Relaxed structures: SrAg2Sn2

In SrAg2Sn2, every Sn atom was replaced by Al or Pb. Each began in the structure of SrAg2Sn2, and the atoms and the lattice relaxed within its symmetry.

SrAg2Sn2 (P4/nmm), relaxed in r2SCAN (our DFT code):
{"group": "P4/nmm", "origin": 2, "cell": {"a": 4.663, "c": 11.733}, "sites": [["Ag", "2a", 0.25, 0.75, 0], ["Ag", "2c", 0.25, 0.25, 0.6387], ["Sn", "2b", 0.25, 0.75, 0.5], ["Sn", "2c", 0.25, 0.25, 0.8694], ["Sr", "2c", 0.25, 0.25, 0.243]]}

SrAg2Sn2 (P4/nmm), relaxed in PBEsol (our DFT code):
{"group": "P4/nmm", "origin": 2, "cell": {"a": 4.619, "c": 11.597}, "sites": [["Ag", "2a", 0.25, 0.75, 0], ["Ag", "2c", 0.25, 0.25, 0.6387], ["Sn", "2b", 0.25, 0.75, 0.5], ["Sn", "2c", 0.25, 0.25, 0.8695], ["Sr", "2c", 0.25, 0.25, 0.2428]]}

SrAg2Sn2 (P4/nmm), relaxed in LDA (GPAW):
{"group": "P4/nmm", "origin": 2, "cell": {"a": 4.558, "c": 11.438}, "sites": [["Ag", "2a", 0.25, 0.75, 0], ["Ag", "2c", 0.25, 0.25, 0.6386], ["Sn", "2b", 0.25, 0.75, 0.5], ["Sn", "2c", 0.25, 0.25, 0.8695], ["Sr", "2c", 0.25, 0.25, 0.2427]]}

SrAg2Sn2 (P4/nmm), relaxed in OFR2 (VASP):
{"group": "P4/nmm", "origin": 2, "cell": {"a": 4.617, "c": 11.633}, "sites": [["Ag", "2a", 0.25, 0.75, 0], ["Ag", "2c", 0.25, 0.25, 0.6384], ["Sn", "2b", 0.25, 0.75, 0.5], ["Sn", "2c", 0.25, 0.25, 0.8689], ["Sr", "2c", 0.25, 0.25, 0.2432]]}

SrAg2Sn2 (P4/nmm), relaxed in r2SCAN+rVV10+SOC (our DFT code):
{"group": "P4/nmm", "origin": 2, "cell": {"a": 4.622, "c": 11.702}, "sites": [["Ag", "2a", 0.25, 0.75, 0], ["Ag", "2c", 0.25, 0.25, 0.6391], ["Sn", "2b", 0.25, 0.75, 0.5], ["Sn", "2c", 0.25, 0.25, 0.8688], ["Sr", "2c", 0.25, 0.25, 0.2434]]}

SrAg2Sn2 (P4/nmm), relaxed in HSEsol (our DFT code):
{"group": "P4/nmm", "origin": 2, "cell": {"a": 4.603, "c": 11.67}, "sites": [["Ag", "2a", 0.25, 0.75, 0], ["Ag", "2c", 0.25, 0.25, 0.6395], ["Sn", "2b", 0.25, 0.75, 0.5], ["Sn", "2c", 0.25, 0.25, 0.8695], ["Sr", "2c", 0.25, 0.25, 0.2424]]}

SrAg2Sn2 (P4/nmm), relaxed in HSE06 (our DFT code):
{"group": "P4/nmm", "origin": 2, "cell": {"a": 4.673, "c": 11.801}, "sites": [["Ag", "2a", 0.25, 0.75, 0], ["Ag", "2c", 0.25, 0.25, 0.6395], ["Sn", "2b", 0.25, 0.75, 0.5], ["Sn", "2c", 0.25, 0.25, 0.8698], ["Sr", "2c", 0.25, 0.25, 0.2422]]}

SrAg2Al2 (P4/nmm), relaxed in PBEsol (our DFT code):
{"group": "P4/nmm", "origin": 2, "cell": {"a": 4.401, "c": 11.03}, "sites": [["Ag", "2a", 0.25, 0.75, 0], ["Ag", "2c", 0.25, 0.25, 0.6339], ["Al", "2b", 0.25, 0.75, 0.5], ["Al", "2c", 0.25, 0.25, 0.872], ["Sr", "2c", 0.25, 0.25, 0.251]]}

SrAg2Al2 (P4/nmm), relaxed in OFR2 (VASP):
{"group": "P4/nmm", "origin": 2, "cell": {"a": 4.409, "c": 11.041}, "sites": [["Ag", "2a", 0.25, 0.75, 0], ["Ag", "2c", 0.25, 0.25, 0.6335], ["Al", "2b", 0.25, 0.75, 0.5], ["Al", "2c", 0.25, 0.25, 0.8721], ["Sr", "2c", 0.25, 0.25, 0.251]]}

SrAg2Al2 (P4/nmm), relaxed in r2SCAN+rVV10+SOC (our DFT code):
{"group": "P4/nmm", "origin": 2, "cell": {"a": 4.427, "c": 11.061}, "sites": [["Ag", "2a", 0.25, 0.75, 0], ["Ag", "2c", 0.25, 0.25, 0.6338], ["Al", "2b", 0.25, 0.75, 0.5], ["Al", "2c", 0.25, 0.25, 0.8731], ["Sr", "2c", 0.25, 0.25, 0.2508]]}

SrAg2Al2 (P4/nmm), relaxed in HSEsol (our DFT code):
{"group": "P4/nmm", "origin": 2, "cell": {"a": 4.415, "c": 11.072}, "sites": [["Ag", "2a", 0.25, 0.75, 0], ["Ag", "2c", 0.25, 0.25, 0.6344], ["Al", "2b", 0.25, 0.75, 0.5], ["Al", "2c", 0.25, 0.25, 0.8736], ["Sr", "2c", 0.25, 0.25, 0.2516]]}

SrAg2Al2 (P4/nmm), relaxed in HSE06 (our DFT code):
{"group": "P4/nmm", "origin": 2, "cell": {"a": 4.465, "c": 11.189}, "sites": [["Ag", "2a", 0.25, 0.75, 0], ["Ag", "2c", 0.25, 0.25, 0.6341], ["Al", "2b", 0.25, 0.75, 0.5], ["Al", "2c", 0.25, 0.25, 0.8739], ["Sr", "2c", 0.25, 0.25, 0.2516]]}

SrAg2Pb2 (P4/nmm), unstable to distortion according to a learned potential, relaxed in PBEsol (our DFT code):
{"group": "P4/nmm", "origin": 2, "cell": {"a": 4.757, "c": 11.84}, "sites": [["Ag", "2a", 0.25, 0.75, 0], ["Ag", "2c", 0.25, 0.25, 0.6401], ["Pb", "2b", 0.25, 0.75, 0.5], ["Pb", "2c", 0.25, 0.25, 0.871], ["Sr", "2c", 0.25, 0.25, 0.2372]]}

SrAg2Pb2 (P4/nmm), unstable to distortion according to a learned potential, relaxed in LDA (GPAW):
{"group": "P4/nmm", "origin": 2, "cell": {"a": 4.692, "c": 11.632}, "sites": [["Ag", "2a", 0.25, 0.75, 0], ["Ag", "2c", 0.25, 0.25, 0.6394], ["Pb", "2b", 0.25, 0.75, 0.5], ["Pb", "2c", 0.25, 0.25, 0.8709], ["Sr", "2c", 0.25, 0.25, 0.2379]]}

SrAg2Pb2 (P4/nmm), unstable to distortion according to a learned potential, relaxed in OFR2 (VASP):
{"group": "P4/nmm", "origin": 2, "cell": {"a": 4.761, "c": 11.817}, "sites": [["Ag", "2a", 0.25, 0.75, 0], ["Ag", "2c", 0.25, 0.25, 0.6395], ["Pb", "2b", 0.25, 0.75, 0.5], ["Pb", "2c", 0.25, 0.25, 0.8708], ["Sr", "2c", 0.25, 0.25, 0.2376]]}

SrAg2Pb2 (P4/nmm), unstable to distortion according to a learned potential, relaxed in r2SCAN+rVV10+SOC (our DFT code):
{"group": "P4/nmm", "origin": 2, "cell": {"a": 4.767, "c": 11.82}, "sites": [["Ag", "2a", 0.25, 0.75, 0], ["Ag", "2c", 0.25, 0.25, 0.6389], ["Pb", "2b", 0.25, 0.75, 0.5], ["Pb", "2c", 0.25, 0.25, 0.8694], ["Sr", "2c", 0.25, 0.25, 0.239]]}

SrAg2Pb2 (P4/nmm), unstable to distortion according to a learned potential, relaxed in HSEsol (our DFT code):
{"group": "P4/nmm", "origin": 2, "cell": {"a": 4.748, "c": 11.872}, "sites": [["Ag", "2a", 0.25, 0.75, 0], ["Ag", "2c", 0.25, 0.25, 0.6405], ["Pb", "2b", 0.25, 0.75, 0.5], ["Pb", "2c", 0.25, 0.25, 0.8712], ["Sr", "2c", 0.25, 0.25, 0.2375]]}

SrAg2Pb2 (P4/nmm), unstable to distortion according to a learned potential, relaxed in HSE06 (our DFT code):
{"group": "P4/nmm", "origin": 2, "cell": {"a": 4.812, "c": 12.095}, "sites": [["Ag", "2a", 0.25, 0.75, 0], ["Ag", "2c", 0.25, 0.25, 0.6414], ["Pb", "2b", 0.25, 0.75, 0.5], ["Pb", "2c", 0.25, 0.25, 0.8713], ["Sr", "2c", 0.25, 0.25, 0.2367]]}

SrAg2Pb2 (P4/nmm), held on the lattice of SrAg2Sn2, relaxed in r2SCAN (our DFT code):
{"group": "P4/nmm", "origin": 2, "cell": {"a": 4.663, "c": 11.732}, "sites": [["Ag", "2a", 0.25, 0.75, 0], ["Ag", "2c", 0.25, 0.25, 0.6404], ["Pb", "2b", 0.25, 0.75, 0.5], ["Pb", "2c", 0.25, 0.25, 0.8688], ["Sr", "2c", 0.25, 0.25, 0.2409]]}

SrAg2Pb2 (P4/nmm), held on the lattice of SrAg2Sn2, relaxed in PBEsol (our DFT code):
{"group": "P4/nmm", "origin": 2, "cell": {"a": 4.619, "c": 11.598}, "sites": [["Ag", "2a", 0.25, 0.75, 0], ["Ag", "2c", 0.25, 0.25, 0.6403], ["Pb", "2b", 0.25, 0.75, 0.5], ["Pb", "2c", 0.25, 0.25, 0.8689], ["Sr", "2c", 0.25, 0.25, 0.2408]]}

SrAg2Pb2 (P4/nmm), held on the lattice of SrAg2Sn2, relaxed in OFR2 (VASP):
{"group": "P4/nmm", "origin": 2, "cell": {"a": 4.617, "c": 11.631}, "sites": [["Ag", "2a", 0.25, 0.75, 0], ["Ag", "2c", 0.25, 0.25, 0.6403], ["Pb", "2b", 0.25, 0.75, 0.5], ["Pb", "2c", 0.25, 0.25, 0.8687], ["Sr", "2c", 0.25, 0.25, 0.241]]}

SrAg2Pb2 (P4/nmm), held on the lattice of SrAg2Sn2, relaxed in r2SCAN+rVV10+SOC (our DFT code):
{"group": "P4/nmm", "origin": 2, "cell": {"a": 4.622, "c": 11.703}, "sites": [["Ag", "2a", 0.25, 0.75, 0], ["Ag", "2c", 0.25, 0.25, 0.6405], ["Pb", "2b", 0.25, 0.75, 0.5], ["Pb", "2c", 0.25, 0.25, 0.8677], ["Sr", "2c", 0.25, 0.25, 0.2416]]}

SrAg2Pb2 (P4/nmm), held on the lattice of SrAg2Sn2, relaxed in HSEsol (our DFT code):
{"group": "P4/nmm", "origin": 2, "cell": {"a": 4.602, "c": 11.676}, "sites": [["Ag", "2a", 0.25, 0.75, 0], ["Ag", "2c", 0.25, 0.25, 0.6411], ["Pb", "2b", 0.25, 0.75, 0.5], ["Pb", "2c", 0.25, 0.25, 0.8688], ["Sr", "2c", 0.25, 0.25, 0.2411]]}

SrAg2Pb2 (P4/nmm), held on the lattice of SrAg2Sn2, relaxed in HSE06 (our DFT code):
{"group": "P4/nmm", "origin": 2, "cell": {"a": 4.673, "c": 11.802}, "sites": [["Ag", "2a", 0.25, 0.75, 0], ["Ag", "2c", 0.25, 0.25, 0.6412], ["Pb", "2b", 0.25, 0.75, 0.5], ["Pb", "2c", 0.25, 0.25, 0.8693], ["Sr", "2c", 0.25, 0.25, 0.2403]]}
